Relaxed structures: ZnSnSb2

The amount of V in ZnSnSb2 was varied, by putting it in place of one Sn atom in cells of 40 and 16 atoms. In each cell the atoms and the lattice relaxed.

V substituting for Sn in ZnSnSb2 (I-42d), 10% V, spin-polarized, relaxed in r2SCAN:
{"group": "I-4", "cell": {"a": 14.077, "c": 12.591}, "sites": [["Sb", "8g", 0.0391, 0.8546, 0.6246], ["Sb", "8g", 0.0427, 0.3475, 0.8688], ["Sb", "8g", 0.0557, 0.3605, 0.3762], ["Sb", "8g", 0.0616, 0.8447, 0.1251], ["Sb", "8g", 0.239, 0.2552, 0.6252], ["Sn", "2a", 0, 0, 0], ["Sn", "8g", 0.0999, 0.1999, 0.2501], ["Sn", "8g", 0.1018, 0.6977, 0.5014], ["V", "2d", 0, 0.5, 0.75], ["Zn", "2b", 0, 0, 0.5], ["Zn", "2c", 0, 0.5, 0.25], ["Zn", "8g", 0.0965, 0.7004, 0.9974], ["Zn", "8g", 0.0986, 0.2023, 0.7524]]}

V substituting for Sn in ZnSnSb2 (I-42d), 10% V, spin-polarized, relaxed in PBEsol:
{"group": "I-4", "cell": {"a": 13.973, "c": 12.534}, "sites": [["Sb", "8g", 0.0381, 0.8552, 0.625], ["Sb", "8g", 0.0416, 0.3494, 0.8664], ["Sb", "8g", 0.0563, 0.3618, 0.3766], ["Sb", "8g", 0.0625, 0.8437, 0.1243], ["Sb", "8g", 0.2388, 0.2551, 0.6255], ["Sn", "2a", 0, 0, 0], ["Sn", "8g", 0.0994, 0.2001, 0.2506], ["Sn", "8g", 0.1012, 0.6975, 0.502], ["V", "2d", 0, 0.5, 0.75], ["Zn", "2b", 0, 0, 0.5], ["Zn", "2c", 0, 0.5, 0.25], ["Zn", "8g", 0.097, 0.7003, 0.9962], ["Zn", "8g", 0.0988, 0.202, 0.7525]]}

V substituting for Sn in ZnSnSb2 (I-42d), 25% V, spin-polarized, relaxed in r2SCAN:
16
Lattice="-3.1337 3.1475 -6.2913 -3.1337 3.1475 6.2913 6.2174 6.2452 0" pbc="T T T"
V -0.013 3.135 -3.13
Zn -3.146 6.283 -3.069
Sn -0.038 9.405 -3.141
Sb -1.51 4.795 -1.654
Sb 1.541 7.653 -1.571
Sn -3.138 3.197 0.009
Zn -6.197 6.261 0.001
Zn -0.096 6.304 0.001
Sn -3.155 9.369 0.009
Sb -1.379 1.577 1.55
Sb 1.354 4.694 1.55
Sb -1.511 7.773 1.651
Sb 1.436 11.037 1.651
Zn -0.038 9.405 3.078
Sb -1.649 4.622 4.637
Sb 1.517 8.01 4.721

V substituting for Sn in ZnSnSb2 (I-42d), 25% V, spin-polarized, relaxed in PBEsol (doubtful):
16
Lattice="-3.0895 3.1182 -6.1986 -3.0895 3.1182 6.1986 6.2186 6.2757 0" pbc="T T T"
Zn -3.08 6.246 -3.035
Sb -1.422 4.742 -1.646
Sb 1.57 7.637 -1.539
Sn -3.072 3.135 -0.01
Zn -6.115 6.21 0.001
Zn -0.045 6.282 0.001
Sb -1.335 1.559 1.553
Sb 1.354 4.698 1.553
Sb -4.677 4.763 1.655
Sb -1.482 7.73 1.655
Zn 0.03 9.384 3.035
V -3.08 6.246 3.092
Sn 3.119 6.266 3.079
Sb -1.648 4.633 4.553
Sb 1.579 8.013 4.66
Sn 0.002 6.239 6.189

V substituting for Sn in ZnSnSb2 (I-42d), 25% V, spin-polarized, relaxed in HSE06:
16
Lattice="-3.1377 3.1457 -6.3355 -3.1377 3.1457 6.3355 6.2277 6.2441 0" pbc="T T T"
V -0.012 3.134 -3.153
Sn -0.036 9.402 -3.159
Zn -3.15 6.28 -3.082
Sb -1.519 4.772 -1.649
Sb 1.544 7.666 -1.585
Sn -3.137 3.176 0.007
Zn -6.209 6.258 0.003
Zn -0.09 6.301 0.003
Sn -3.162 9.383 0.007
Sb -1.398 1.573 1.567
Sb 1.374 4.694 1.567
Sb -4.759 4.778 1.642
Sb -1.541 7.781 1.642
Zn -0.036 9.402 3.087
Sb -1.643 4.642 4.686
Sb 1.522 7.991 4.751
